Computed properties of ZrTa2Ti3Sn3 (Amm2)

This crystal was derived from ZrTiSn (P-62m) by replacing 66.7% of the Zr by Hf in an ordered pattern, then replacing Hf by Ta.

How was it computed?
r2SCAN: meta-GGA DFT (our DFT code), gave the structure
HSE06: hybrid DFT (our DFT code), relaxed for itself
PBEsol: plane-wave DFT (our DFT code), relaxed for itself

Computing times, on virtual CPUs of a shared AMD EPYC server
Method | k-points | One run
r2SCAN (our DFT code) | 5×5×8 | 83 s on 1 CPU
PBEsol (our DFT code) | 5×5×8 | 53 s on 1 CPU
r2SCAN+SOC (our DFT code) | 5×5×8 | 94 s on 2 CPUs
HSE06 (our DFT code) | 5×5×8 | 78 s on 6 CPUs
HISS (our DFT code) | 5×5×8 | 75 s on 6 CPUs
One run is the wall time to compute the 9-atom cell from scratch, at fixed geometry with those k-points, plus any analysis of its bands, orbitals and charges, which differs between methods.

HSE06 tends to make a metal's bands too wide and its moments too large, so a GGA is often nearer to measurement. The density of states is a broadened average over interpolated bands, and can be 20% or more from the value at the Fermi level itself.

Where are the atoms?
The crystal is orthorhombic (Amm2). Its primitive cell in extended XYZ format, in Å:
9
Lattice="7.3048 -0.0157 0 -3.666 6.3183 0 0 0 3.8059" pbc="T T T"
Ti 6.348 1.599 1.903
Ti -1.789 6.297 1.903
Ti 2.702 4.68 1.903
Ta -2.17 3.759 0
Ta 4.34 0 0
Zr 1.487 2.575 0
Sn 3.628 6.283 0
Sn 3.679 2.089 1.903
Sn -0.031 4.231 1.903

What does the calculation predict?
Property | Method and value
Formation energy (eV/atom) | r2SCAN gives −0.217, HSE06 gives −0.247, PBEsol gives −0.234
Volume per atom (Å³) | r2SCAN gives 19.49, HSE06 gives 19.31, PBEsol gives 19.04
Bulk modulus (GPa) | r2SCAN gives 139, PBEsol gives 142
Density of states at E_F (states/eV per atom) | r2SCAN gives 0.55, HSE06 gives 0.30, PBEsol gives 0.65
Shear modulus (GPa) | r2SCAN gives 45, PBEsol gives 43

It has no band gap in r2SCAN. It has none in HSE06 or HISS either. Local-orbital optB88-vdW in the program CP2K disagrees on the formation energy, giving −0.034 eV/atom.

What is known of its stability?
At 0 K, PBEsol finds no imaginary vibration at the zone centre.